Computed properties of BiSbO4 (I41/a)

This crystal was built from BiVO4 (C2/c) by replacing V by Sb.

Structure relaxed by PBE in the program VASP. Relaxed separately: the machine-learned potential PET-OMAD-S.

Computing times, on virtual CPUs of a shared server
Method | k-points | One run
PBE (VASP) | 7×7×7 | 2.8 min on 2 CPUs
PET-OMAD-S | n/a | under 1 s on 1 CPU
One run is the wall time to compute the 12-atom cell from scratch, at fixed geometry with those k-points, plus any analysis of its bands, orbitals and charges, which differs between methods.

A machine-learned potential finds that this structure, once disturbed, distorts and gains at least 57 meV per atom. Spin-orbit coupling is left out of the properties listed below, though the crystal holds Bi. In PBE, the conduction edge lies off the points of symmetry and was only roughly located, which at times puts the electron mass 10% or more off. In PBE, the valence edge lies off the points of symmetry and was only roughly located, which at times puts the hole mass 10% or more off.

Property | PBE | PET-OMAD-S
Band gap (eV) | 2.21 | n/a
Formation energy (eV/atom) | −1.288 | n/a
Volume per atom (Å³) | 14.07 | 13.50
Harmonic-mean electron mass (m_e) | 0.751 | n/a
Harmonic-mean hole mass (m_e) | 1.50 | n/a

In PBE the gap is nearly direct; the valence edge is mainly O p; the conduction edge is mainly O p and Sb s.

At 0 K, PET-OMAD-S finds it unstable against strain.

The crystal is tetragonal, I41/a (No. 88, origin choice 1), with a = 5.391 Å, c = 11.621 Å. Its sites are O 16f (0.247, 0.178, 0.0875); Sb 4a (0, 0, 0); Bi 4b (0, 0, 1/2). Bi has 8 O at 2.43 to 2.52 Å; Sb has 4 O at 1.93 Å.